Relaxed structures: ZrS2

In ZrS2, a fraction x of the S atoms was replaced by Se. Every composition used one cell of 12 atoms with 8 of these sites, and the atoms and the lattice relaxed.

ZrS2 (Cmc21), relaxed in SCAN+rVV10 (VASP):
{"group": "Cmc2_1", "cell": {"a": 3.681, "b": 6.369, "c": 11.901}, "sites": [["S", "4a", 0, 0.1666, 0.6207], ["S", "4a", 0, 0.4999, 0.3794], ["Zr", "4a", 0, 0.1668, 0.0001]]}

ZrS2 (Cmc21), relaxed in r2SCAN+rVV10 (our DFT code):
{"group": "Cmc2_1", "cell": {"a": 3.68, "b": 6.367, "c": 11.85}, "sites": [["S", "4a", 0, 0.0001, 0.8785], ["S", "4a", 0, 0.3334, 0.1215], ["Zr", "4a", 0, 0.3333, 0.5001]]}

ZrS2 (Cmc21), relaxed in HSE06+D3(BJ) (our DFT code):
{"group": "Cmc2_1", "cell": {"a": 3.627, "b": 6.281, "c": 11.403}, "sites": [["S", "4a", 0, 0.0001, 0.8736], ["S", "4a", 0, 0.3334, 0.1265], ["Zr", "4a", 0, 0.3333, 0.5001]]}

Zr4Se3S5 (Cm), relaxed in r2SCAN+D3(BJ) (our DFT code):
{"group": "Cm", "cell": {"a": 25.024, "b": 3.719, "c": 6.429, "beta": 104.24}, "sites": [["S", "2a", 0.0601, 0, 0.0626], ["S", "2a", 0.0604, 0.5, 0.5655], ["S", "2a", 0.1911, 0.5, 0.3531], ["S", "2a", 0.3072, 0.5, 0.7991], ["S", "2a", 0.4435, 0.5, 0.2845], ["Se", "2a", 0.1832, 0, 0.8477], ["Se", "2a", 0.3157, 0, 0.3058], ["Se", "2a", 0.4357, 0, 0.7788], ["Zr", "2a", 0.0022, 0, 0.6728], ["Zr", "2a", 0.0023, 0.5, 0.1773], ["Zr", "2a", 0.249, 0, 0.576], ["Zr", "2a", 0.2494, 0.5, 0.0765]]}

Zr4Se3S5 (Cm), relaxed in rVV10 (our DFT code):
{"group": "Cm", "cell": {"a": 25.004, "b": 3.753, "c": 6.485, "beta": 104.27}, "sites": [["S", "2a", 0.061, 0, 0.0633], ["S", "2a", 0.0613, 0.5, 0.5664], ["S", "2a", 0.1902, 0.5, 0.3522], ["S", "2a", 0.3079, 0.5, 0.7989], ["S", "2a", 0.4429, 0.5, 0.2845], ["Se", "2a", 0.1818, 0, 0.8468], ["Se", "2a", 0.3171, 0, 0.3065], ["Se", "2a", 0.4344, 0, 0.7785], ["Zr", "2a", 0.0025, 0, 0.6732], ["Zr", "2a", 0.0025, 0.5, 0.1778], ["Zr", "2a", 0.2488, 0, 0.5754], ["Zr", "2a", 0.2495, 0.5, 0.0762]]}

Zr4Se3S5 (Cm), relaxed in HSE06+D3(BJ) (our DFT code):
{"group": "Cm", "cell": {"a": 24.167, "b": 3.664, "c": 6.34, "beta": 104.59}, "sites": [["S", "2a", 0.0627, 0, 0.0652], ["S", "2a", 0.0628, 0.5, 0.5675], ["S", "2a", 0.1885, 0.5, 0.3508], ["S", "2a", 0.3097, 0.5, 0.8019], ["S", "2a", 0.4411, 0.5, 0.2816], ["Se", "2a", 0.1806, 0, 0.8452], ["Se", "2a", 0.3183, 0, 0.3088], ["Se", "2a", 0.4331, 0, 0.7762], ["Zr", "2a", 0.0022, 0, 0.6725], ["Zr", "2a", 0.0025, 0.5, 0.1772], ["Zr", "2a", 0.2489, 0, 0.5761], ["Zr", "2a", 0.2495, 0.5, 0.0768]]}

ZrSeS (Cm), relaxed in r2SCAN+D3(BJ) (our DFT code):
{"group": "Cm", "cell": {"a": 25.202, "b": 3.732, "c": 6.451, "beta": 103.53}, "sites": [["S", "2a", 0.0573, 0.5, 0.5511], ["S", "2a", 0.1927, 0.5, 0.0325], ["S", "2a", 0.3072, 0.5, 0.8028], ["S", "2a", 0.4428, 0, 0.1114], ["Se", "2a", 0.0658, 0, 0.0579], ["Se", "2a", 0.1842, 0, 0.5249], ["Se", "2a", 0.3149, 0, 0.3125], ["Se", "2a", 0.4351, 0.5, 0.6073], ["Zr", "2a", 0.0005, 0.5, 0.8321], ["Zr", "2a", 0.2492, 0.5, 0.4175], ["Zr", "2a", 0.2501, 0, 0.9184], ["Zr", "2a", 0.4999, 0.5, 0.3313]]}

ZrSeS (Cm), relaxed in rVV10 (our DFT code):
{"group": "Cm", "cell": {"a": 25.174, "b": 3.766, "c": 6.508, "beta": 103.37}, "sites": [["S", "2a", 0.058, 0.5, 0.5508], ["S", "2a", 0.192, 0.5, 0.0327], ["S", "2a", 0.3079, 0.5, 0.802], ["S", "2a", 0.4421, 0, 0.112], ["Se", "2a", 0.0672, 0, 0.0582], ["Se", "2a", 0.1828, 0, 0.525], ["Se", "2a", 0.3162, 0, 0.3125], ["Se", "2a", 0.4338, 0.5, 0.608], ["Zr", "2a", 0.0006, 0.5, 0.8323], ["Zr", "2a", 0.249, 0.5, 0.4168], ["Zr", "2a", 0.2504, 0, 0.9182], ["Zr", "2a", 0.4998, 0.5, 0.3313]]}

ZrSeS (Cm), relaxed in SCAN+rVV10 (VASP):
{"group": "Cm", "cell": {"a": 25.309, "b": 3.735, "c": 6.457, "beta": 103.32}, "sites": [["S", "2a", 0.057, 0.5, 0.5502], ["S", "2a", 0.193, 0.5, 0.0338], ["S", "2a", 0.307, 0.5, 0.8021], ["S", "2a", 0.443, 0, 0.1121], ["Se", "2a", 0.0654, 0, 0.0569], ["Se", "2a", 0.1846, 0, 0.526], ["Se", "2a", 0.3148, 0, 0.3115], ["Se", "2a", 0.4352, 0.5, 0.608], ["Zr", "2a", 0.0004, 0.5, 0.8318], ["Zr", "2a", 0.2495, 0.5, 0.4179], ["Zr", "2a", 0.2501, 0, 0.9184], ["Zr", "2a", 0.4998, 0.5, 0.3311]]}

ZrSeS (Cm), relaxed in r2SCAN+rVV10 (our DFT code):
{"group": "Cm", "cell": {"a": 25.273, "b": 3.736, "c": 6.457, "beta": 103.5}, "sites": [["S", "2a", 0.0572, 0.5, 0.5508], ["S", "2a", 0.1928, 0.5, 0.0329], ["S", "2a", 0.3071, 0.5, 0.8029], ["S", "2a", 0.4429, 0, 0.1114], ["Se", "2a", 0.0657, 0, 0.0576], ["Se", "2a", 0.1843, 0, 0.5252], ["Se", "2a", 0.3148, 0, 0.3126], ["Se", "2a", 0.4352, 0.5, 0.6073], ["Zr", "2a", 0.0005, 0.5, 0.8318], ["Zr", "2a", 0.2492, 0.5, 0.4177], ["Zr", "2a", 0.2501, 0, 0.9185], ["Zr", "2a", 0.4999, 0.5, 0.3311]]}

ZrSeS (Cm), relaxed in HSE06+D3(BJ) (our DFT code):
{"group": "Cm", "cell": {"a": 24.336, "b": 3.675, "c": 6.358, "beta": 103.88}, "sites": [["S", "2a", 0.0597, 0.5, 0.5529], ["S", "2a", 0.1903, 0.5, 0.03], ["S", "2a", 0.3099, 0.5, 0.8059], ["S", "2a", 0.4401, 0, 0.108], ["Se", "2a", 0.0685, 0, 0.0605], ["Se", "2a", 0.1815, 0, 0.5234], ["Se", "2a", 0.3175, 0, 0.3157], ["Se", "2a", 0.4325, 0.5, 0.6046], ["Zr", "2a", 0.0006, 0.5, 0.8317], ["Zr", "2a", 0.2491, 0.5, 0.4177], ["Zr", "2a", 0.2504, 0, 0.9189], ["Zr", "2a", 0.4997, 0.5, 0.3305]]}

Zr4Se7S (Cm), relaxed in r2SCAN+D3(BJ) (our DFT code):
{"group": "Cm", "cell": {"a": 25.716, "b": 3.778, "c": 6.53, "beta": 104.67}, "sites": [["S", "2a", 0.0574, 0.5, 0.5565], ["Se", "2a", 0.0646, 0, 0.0633], ["Se", "2a", 0.1863, 0, 0.521], ["Se", "2a", 0.1866, 0.5, 0.0199], ["Se", "2a", 0.3126, 0, 0.3138], ["Se", "2a", 0.3128, 0.5, 0.8129], ["Se", "2a", 0.4379, 0.5, 0.6048], ["Se", "2a", 0.4387, 0, 0.1045], ["Zr", "2a", 0.0014, 0.5, 0.8315], ["Zr", "2a", 0.0025, 0, 0.3376], ["Zr", "2a", 0.2493, 0.5, 0.4167], ["Zr", "2a", 0.2497, 0, 0.9171]]}

Zr4Se7S (Cm), relaxed in rVV10 (our DFT code):
{"group": "Cm", "cell": {"a": 25.735, "b": 3.816, "c": 6.591, "beta": 104.77}, "sites": [["S", "2a", 0.0581, 0.5, 0.5573], ["Se", "2a", 0.0658, 0, 0.0641], ["Se", "2a", 0.185, 0, 0.52], ["Se", "2a", 0.1854, 0.5, 0.0187], ["Se", "2a", 0.3138, 0, 0.315], ["Se", "2a", 0.314, 0.5, 0.8141], ["Se", "2a", 0.4367, 0.5, 0.6036], ["Se", "2a", 0.4376, 0, 0.1037], ["Zr", "2a", 0.0013, 0.5, 0.8314], ["Zr", "2a", 0.003, 0, 0.3381], ["Zr", "2a", 0.2492, 0.5, 0.4167], ["Zr", "2a", 0.2497, 0, 0.9171]]}

Zr4Se7S (Cm), relaxed in HSE06+D3(BJ) (our DFT code):
{"group": "Cm", "cell": {"a": 24.818, "b": 3.714, "c": 6.428, "beta": 104.96}, "sites": [["S", "2a", 0.0601, 0.5, 0.5593], ["Se", "2a", 0.0672, 0, 0.0649], ["Se", "2a", 0.1834, 0, 0.5192], ["Se", "2a", 0.1839, 0.5, 0.0175], ["Se", "2a", 0.3154, 0, 0.3172], ["Se", "2a", 0.3157, 0.5, 0.816], ["Se", "2a", 0.4351, 0.5, 0.6009], ["Se", "2a", 0.4361, 0, 0.1019], ["Zr", "2a", 0.0012, 0.5, 0.8309], ["Zr", "2a", 0.0027, 0, 0.3373], ["Zr", "2a", 0.2491, 0.5, 0.4171], ["Zr", "2a", 0.2498, 0, 0.9176]]}

ZrSe2 (Cmc21), relaxed in r2SCAN+D3(BJ) (our DFT code):
{"group": "Cmc2_1", "cell": {"a": 3.793, "b": 6.556, "c": 12.503}, "sites": [["Se", "4a", 0, 0.0003, 0.8748], ["Se", "4a", 0, 0.3333, 0.1251], ["Zr", "4a", 0, 0.3332, 0.5002]]}

ZrSe2 (Cmc21), relaxed in rVV10 (our DFT code):
{"group": "Cmc2_1", "cell": {"a": 3.831, "b": 6.617, "c": 12.51}, "sites": [["Se", "4a", 0, 0.0004, 0.8725], ["Se", "4a", 0, 0.3333, 0.1274], ["Zr", "4a", 0, 0.3332, 0.5002]]}

ZrSe2 (Cmc21), relaxed in SCAN+rVV10 (VASP):
{"group": "Cmc2_1", "cell": {"a": 3.798, "b": 6.565, "c": 12.593}, "sites": [["Se", "4a", 0, 0.0005, 0.8757], ["Se", "4a", 0, 0.3336, 0.1243], ["Zr", "4a", 0, 0.3329, 0.5001]]}

ZrSe2 (Cmc21), relaxed in r2SCAN+rVV10 (our DFT code):
{"group": "Cmc2_1", "cell": {"a": 3.796, "b": 6.561, "c": 12.533}, "sites": [["Se", "4a", 0, 0.1667, 0.625], ["Se", "4a", 0, 0.4997, 0.375], ["Zr", "4a", 0, 0.1668, 0.0002]]}

ZrSe2 (Cmc21), relaxed in HSE06+D3(BJ) (our DFT code):
{"group": "Cmc2_1", "cell": {"a": 3.726, "b": 6.45, "c": 12.052}, "sites": [["Se", "4a", 0, 0.0003, 0.8692], ["Se", "4a", 0, 0.3335, 0.1307], ["Zr", "4a", 0, 0.3331, 0.5002]]}
